Crystal record: CoPtAgAl (P4mm)

The starting structure is that of NiAl (Pm-3m), with Ni replaced by equal parts of Co and Ag and half of the Al replaced by Pt in one ordered arrangement. Relaxed with PBE (GPAW) in place of PBE (VASP), this cell has proportions that differ by 4%, so its geometry is uncertain.

Method
Structure relaxed by PBE in the program VASP. Relaxed separately: the machine-learned potential SevenNet-l3i5.

Computing times, on virtual CPUs of a shared server
Method | k-points | One run
PBE (VASP) | 12×12×5 | 83 s on 1 CPU
SCAN (VASP) | 12×12×5 | 7.6 min on 2 CPUs
SevenNet-l3i5 | n/a | under 1 s on 1 CPU
One run is the wall time to compute the 4-atom cell from scratch, at fixed geometry with those k-points, plus any analysis of its bands, orbitals and charges, which differs between methods.

The plasma energy is the unscreened one, from the bands' slopes on the Fermi surface, which was sampled on a fine grid of its own, and not on the k-mesh. It is not the plasmon's energy, which is shifted by transitions between bands. Among metals that have been measured, Drude fits to optical data mostly come within 10% of such values for simple and noble metals. They are up to about 40% lower for transition metals and their compounds, and lower still for strongly correlated ones. The mean over directions is a root mean square. Spin-orbit coupling can matter with Pt: in tests on metals with 5d elements, it lowered the plasma energy by 5% typically and 17% at most. Bulk CoPtAgAl was computed with parallel spins. At its relaxed geometry under PBE, the lower of two antiparallel starts ends within 15 meV per magnetic atom, so the true order is left open.

Structure
data_CoPtAgAl
_symmetry_space_group_name_H-M 'P4mm'
_symmetry_Int_Tables_number 99
_cell_length_a 2.867
_cell_length_b 2.867
_cell_length_c 7.024
_cell_angle_alpha 90
_cell_angle_beta 90
_cell_angle_gamma 90
loop_
_atom_site_label
_atom_site_fract_x
_atom_site_fract_y
_atom_site_fract_z
Al1 0.5 0.5 0.212
Co1 0 0 0.0188
Ag1 0 0 0.4874
Pt1 0.5 0.5 0.7817

Stability
At 0 K, PBE finds no imaginary vibration at the zone centre, though SevenNet-l3i5 finds it unstable, with imaginary vibration in a supercell of 16 atoms (down to 68i cm⁻¹).

Properties
Property | Method and value
Formation energy (eV/atom) | PBE gives −0.157, SevenNet-l3i5 gives −0.146
Spin moment per atom (μB) | PBE gives 0.30
Volume per atom (Å³) | PBE gives 14.44, SevenNet-l3i5 gives 14.24
Drude plasma energy (mean over directions), in eV | PBE gives 4.70

It has no band gap in PBE, and the states at the Fermi level are mainly Co d and Pt d. The force field EAM has no result, as it relaxes the crystal to another structure.